Relaxed structures: HfO2

In HfO2, every O atom was replaced by S or Se. Each began in the structure of HfO2, and the atoms and the lattice relaxed within its symmetry.

HfO2 (Fm-3m), unstable to distortion according to a learned potential, relaxed in LDA (Quantum ESPRESSO):
{"group": "Fm-3m", "cell": {"a": 4.989}, "sites": [["Hf", "4a", 0, 0, 0], ["O", "8c", 0.25, 0.25, 0.25]]}

HfO2 (Fm-3m), unstable to distortion according to a learned potential, relaxed in SCAN (VASP):
{"group": "Fm-3m", "cell": {"a": 5.016}, "sites": [["Hf", "4a", 0, 0, 0], ["O", "8c", 0.25, 0.25, 0.25]]}

HfO2 (Fm-3m), unstable to distortion according to a learned potential, relaxed in optB88-vdW (CP2K):
{"group": "Fm-3m", "cell": {"a": 5.051}, "sites": [["Hf", "4a", 0, 0, 0], ["O", "8c", 0.25, 0.25, 0.25]]}

HfS2 (Fm-3m), unstable to distortion according to a learned potential, relaxed in LDA (Quantum ESPRESSO):
{"group": "Fm-3m", "cell": {"a": 6.101}, "sites": [["Hf", "4a", 0, 0, 0], ["S", "8c", 0.25, 0.25, 0.25]]}

HfS2 (Fm-3m), unstable to distortion according to a learned potential, relaxed in SCAN (VASP):
{"group": "Fm-3m", "cell": {"a": 6.181}, "sites": [["Hf", "4a", 0, 0, 0], ["S", "8c", 0.25, 0.25, 0.25]]}

HfS2 (Fm-3m), unstable to distortion according to a learned potential, relaxed in optB88-vdW (CP2K):
{"group": "Fm-3m", "cell": {"a": 6.227}, "sites": [["Hf", "4a", 0, 0, 0], ["S", "8c", 0.25, 0.25, 0.25]]}

HfSe2 (Fm-3m), unstable to distortion according to a learned potential, relaxed in LDA (Quantum ESPRESSO):
{"group": "Fm-3m", "cell": {"a": 6.415}, "sites": [["Hf", "4a", 0, 0, 0], ["Se", "8c", 0.25, 0.25, 0.25]]}

HfSe2 (Fm-3m), unstable to distortion according to a learned potential, relaxed in SCAN (VASP):
{"group": "Fm-3m", "cell": {"a": 6.502}, "sites": [["Hf", "4a", 0, 0, 0], ["Se", "8c", 0.25, 0.25, 0.25]]}

HfSe2 (Fm-3m), unstable to distortion according to a learned potential, relaxed in optB88-vdW (CP2K):
{"group": "Fm-3m", "cell": {"a": 6.573}, "sites": [["Hf", "4a", 0, 0, 0], ["Se", "8c", 0.25, 0.25, 0.25]]}
